Relaxed structures: WRuO4

Films of WRuO4 with (010) faces were cut to different thicknesses. Each has the bulk's composition, and bare surfaces. Indices refer to the conventional cell of the ordered crystal (Cmmm). On the tetragonal axes of the simpler crystal in which Ru and W aren't told apart, (010) is of the type {110}. The in-plane lattice was held at the bulk's, and all atoms relaxed.

WRuO4 (Cmmm), relaxed in PBEsol (VASP):
{"group": "Cmmm", "cell": {"a": 6.767, "b": 6.843, "c": 2.784}, "sites": [["O", "4g", 0.2152, 0.5, 0], ["O", "4j", 0, 0.209, 0.5], ["Ru", "2c", 0, 0.5, 0.5], ["W", "2a", 0, 0, 0]]}

The (010) surface of WRuO4 (Cmmm), 3.4 Å film, relaxed in PBEsol (VASP):
6
Lattice="2.7843 0 0 0 6.7671 0 0 0 15.8673" pbc="T T F"
O 1.392 3.384 6.634
Ru 1.392 0 7.934
O 0 1.422 7.934
W 0 3.384 7.934
O 0 5.345 7.934
O 1.392 3.384 9.234

The (010) surface of WRuO4 (Cmmm), 6.8 Å film, relaxed in PBEsol (VASP):
12
Lattice="2.7843 0 0 0 6.7671 0 0 0 19.2919" pbc="T T F"
O 1.392 3.384 6.513
O 0 1.443 7.938
W 0 3.384 7.86
O 0 5.324 7.938
Ru 1.392 0 8.056
O 1.392 3.384 9.289
O 1.392 0 10.003
Ru 1.392 3.384 11.236
W 0 0 11.432
O 0 1.94 11.354
O 0 4.827 11.354
O 1.392 0 12.779

The (010) surface of WRuO4 (Cmmm), 10.3 Å film, relaxed in PBEsol (VASP):
18
Lattice="2.7843 0 0 0 6.7671 0 0 0 22.7164" pbc="T T F"
O 1.392 3.384 6.582
O 0 1.446 7.929
W 0 3.384 7.918
O 0 5.321 7.929
Ru 1.392 0 8.008
O 1.392 3.384 9.355
O 1.392 0 9.937
W 0 0 11.358
O 0 1.923 11.358
Ru 1.392 3.384 11.358
O 0 4.844 11.358
O 1.392 0 12.779
O 1.392 3.384 13.362
Ru 1.392 0 14.709
O 0 1.446 14.788
W 0 3.384 14.798
O 0 5.321 14.788
O 1.392 3.384 16.134

The (010) surface of WRuO4 (Cmmm), 13.7 Å film, relaxed in PBEsol (VASP):
24
Lattice="2.7843 0 0 0 6.7671 0 0 0 26.141" pbc="T T F"
O 1.392 3.384 6.563
O 0 1.445 7.931
W 0 3.384 7.897
O 0 5.322 7.931
Ru 1.392 0 8.025
O 1.392 3.384 9.329
O 1.392 0 9.965
O 0 1.926 11.346
Ru 1.392 3.384 11.332
O 0 4.841 11.346
W 0 0 11.387
O 1.392 0 12.823
O 1.392 3.384 13.318
Ru 1.392 0 14.809
O 0 1.458 14.795
W 0 3.384 14.754
O 0 5.309 14.795
O 1.392 3.384 16.176
O 1.392 0 16.812
Ru 1.392 3.384 18.116
W 0 0 18.244
O 0 1.939 18.21
O 0 4.828 18.21
O 1.392 0 19.578
